HgMnSbO4 (P4322)

The starting structure is that of LiMnNbO4 (P4322), with Nb replaced by Sb, and Li replaced by Hg.

VASP relaxed the atoms and the lattice in PBE+U, with PBE PAW potentials (O, Mn_pv, Sb, Hg), a 520 eV cutoff, Gaussian smearing of 0.05 eV, U = 3.9 eV on Mn d and 4×4×3 k-points along the computed cell's own vectors. r2SCAN was run once at that geometry, with no U, from the same starting spins. The spins are collinear and spin–orbit coupling is left out, so no moment has an orbital part. An atom's moment is the part within a sphere round it, so the atoms' moments needn't add up to the cell's. In a test, such moments on V to Ni lay typically 0.2 to 0.4 μB from measured ordered moments. In a test, a search of spin orders like the one below ended with antiparallel spins for three in four known antiferromagnets, and with parallel ones for seven in eight ferromagnets.

Computing times, on virtual CPUs of a shared Intel Xeon server
Method | k-points | Work | Runs | Total CPU time
PBE+U (VASP) | 4×4×3 | 1 cell of 28 atoms, relaxed | 6 | 4.7 h
r2SCAN (VASP) | 4×4×3 | 1 cell of 28 atoms, fixed geometry | 1 | 74 min
A total includes any relaxation, mostly from another method's geometry, and further runs for band edges, spin states, other properties or references, whose cells and meshes can differ.

A machine-learned potential finds that the relaxed structure, once disturbed, distorts and gains about 20 meV per atom or more. In a metal, r2SCAN tends to overstate moments. The PBE+U formation energy is against the pure elements, each relaxed by the same method but with no U on Mn. It includes the fitted corrections of Wang et al. (2021) that the Materials Project uses: −0.687 eV for each O and −1.668 eV for each Mn. In a test on known compounds, such values lay typically 0.05 eV per atom from measured enthalpies, and over 0.18 in one case of ten. It doesn't show whether the crystal is stable against other compounds.

Net spin moment of the 28-atom cell: PBE+U gives 18.82 μB, r2SCAN gives 18.49 μB
Formation energy: PBE+U gives −1.413 eV/atom
Volume: PBE+U gives 14.51 Å³ per atom

In PBE+U the state given has parallel spins, and no gap or one of under 0.1 eV. Its spins started with sizes of 5 μB on Mn. The crystal was first relaxed from a start with parallel spins, and two other patterns of signs were then tried at that geometry. The first state is the one given. The nearest other had antiparallel spins that cancel, and lay 2 meV per atom of Mn above it. So small a difference leaves the true order open. The relaxation kept the symmetry of the atoms and their starting spins. Any distortions of under 0.02 Å were then averaged out.

The crystal is tetragonal (P4322). Its 28-atom cell in extended XYZ format, in Å:
28
Lattice="6.5641 0 0 0 6.5641 0 0 0 9.4272" pbc="T T T"
O 6.518 1.792 7.264
O 6.518 4.772 6.877
O 1.792 6.518 4.52
O 1.792 0.046 0.194
O 4.772 6.518 4.907
O 4.772 0.046 9.234
O 0.046 1.792 2.163
O 0.046 4.772 2.55
O 1.767 3.232 4.841
O 1.767 3.332 9.3
O 3.232 1.767 6.943
O 3.232 4.797 7.198
O 3.332 1.767 2.484
O 3.332 4.797 2.229
O 4.797 3.332 0.128
O 4.797 3.232 4.586
Mn 3.282 1.598 4.714
Mn 3.282 4.966 0
Mn 1.598 3.282 7.07
Mn 4.966 3.282 2.357
Sb 1.771 1.771 1.178
Sb 1.771 4.794 3.535
Sb 4.794 1.771 8.249
Sb 4.794 4.794 5.892
Hg 0 1.56 4.714
Hg 0 5.004 0
Hg 1.56 0 7.07
Hg 5.004 0 2.357

Spin moments in μB, in the same order of atoms:
PBE+U: −0.01 −0.01 −0.01 −0.01 −0.01 −0.01 −0.01 −0.01 −0.01 −0.01 −0.01 −0.01 −0.01 −0.01 −0.01 −0.01 4.58 4.58 4.58 4.58 −0.01 −0.01 −0.01 −0.01 −0.01 −0.01 −0.01 −0.01
r2SCAN: 0.00 0.00 0.00 0.00 0.00 0.00 0.00 0.00 0.00 0.00 0.00 0.00 0.00 0.00 0.00 0.00 4.46 4.46 4.46 4.46 −0.01 −0.01 −0.01 −0.01 −0.01 −0.01 −0.01 −0.01